Relaxed structures: NbPO5

Films of NbPO5 with (100) faces were cut to different thicknesses. Each has the bulk's composition, and bare surfaces. The in-plane lattice was held at the bulk's, and all atoms relaxed.

The (100) surface of NbPO5 (P4/nmm), 6.5 Å film, relaxed in PBEsol (VASP):
14
Lattice="6.4412 0 0 0 4.0604 0 0 0 18.7431" pbc="T T F"
O 3.221 1.04 6.299
P 3.221 1.916 7.468
O 1.917 2.796 7.646
O 4.524 2.796 7.646
O 0 0.767 7.765
Nb 0 3.05 7.999
O 3.221 1.135 8.898
O 0 2.926 9.845
Nb 3.221 1.01 10.744
O 3.221 3.293 10.978
O 1.304 1.264 11.097
O 5.138 1.264 11.097
P 0 2.144 11.275
O 0 3.021 12.444

The (100) surface of NbPO5 (P4/nmm), 9.7 Å film, relaxed in PBEsol (VASP):
21
Lattice="6.4412 0 0 0 4.0604 0 0 0 21.9688" pbc="T T F"
O 3.221 1.009 6.44
O 0 0.817 7.569
P 3.221 1.905 7.6
O 1.903 2.819 7.648
O 4.538 2.819 7.648
Nb 0 3.118 7.837
O 3.221 1.271 9.042
O 0 3.058 9.746
Nb 3.221 1.019 10.984
O 1.239 1.262 10.984
O 5.202 1.262 10.984
P 0 2.128 10.984
O 3.221 3.302 10.984
O 0 3.058 12.223
O 3.221 1.271 12.927
Nb 0 3.118 14.132
O 1.903 2.819 14.32
O 4.538 2.819 14.32
O 0 0.817 14.4
P 3.221 1.905 14.369
O 3.221 1.009 15.529

The (100) surface of NbPO5 (P4/nmm), 12.9 Å film, relaxed in PBEsol (VASP):
28
Lattice="6.4412 0 0 0 4.0604 0 0 0 25.1946" pbc="T T F"
O 3.221 0.996 6.364
P 3.221 1.871 7.538
O 1.906 2.774 7.645
O 4.535 2.774 7.645
O 0 0.762 7.676
Nb 0 3.055 7.914
O 3.221 1.172 8.966
O 0 2.961 9.803
Nb 3.221 0.916 10.868
O 3.221 3.2 10.919
O 1.251 1.159 10.972
O 5.19 1.159 10.972
P 0 2.03 11.067
O 0 2.896 12.311
O 3.221 1.164 12.883
P 3.221 2.031 14.128
O 1.97 2.901 14.223
O 4.472 2.901 14.223
O 0 0.861 14.275
Nb 0 3.145 14.327
O 3.221 1.099 15.392
O 0 2.889 16.229
Nb 3.221 1.005 17.281
O 1.315 1.286 17.55
O 5.126 1.286 17.55
O 3.221 3.299 17.519
P 0 2.189 17.656
O 0 3.065 18.83

The (100) surface of NbPO5 (P4/nmm), 16.1 Å film, relaxed in PBEsol (VASP):
35
Lattice="6.4412 0 0 0 4.0604 0 0 0 28.4203" pbc="T T F"
O 3.221 0.968 6.419
O 0 0.768 7.599
P 3.221 1.867 7.575
O 1.906 2.776 7.643
O 4.535 2.776 7.643
Nb 0 3.067 7.862
O 3.221 1.217 9.02
O 0 2.994 9.757
Nb 3.221 0.972 10.939
O 1.247 1.213 10.983
O 5.194 1.213 10.983
P 0 2.084 11.026
O 3.221 3.257 10.98
O 0 2.997 12.244
O 3.221 1.229 12.937
O 0 0.955 14.21
P 3.221 2.086 14.21
O 1.957 2.974 14.21
O 4.484 2.974 14.21
Nb 0 3.243 14.21
O 3.221 1.229 15.483
O 0 2.997 16.176
O 1.247 1.213 17.437
O 5.194 1.213 17.437
P 0 2.084 17.395
O 3.221 3.257 17.441
Nb 3.221 0.972 17.481
O 0 2.994 18.664
O 3.221 1.217 19.4
Nb 0 3.067 20.558
O 0 0.768 20.821
P 3.221 1.867 20.845
O 1.906 2.776 20.777
O 4.535 2.776 20.777
O 3.221 0.968 22.002
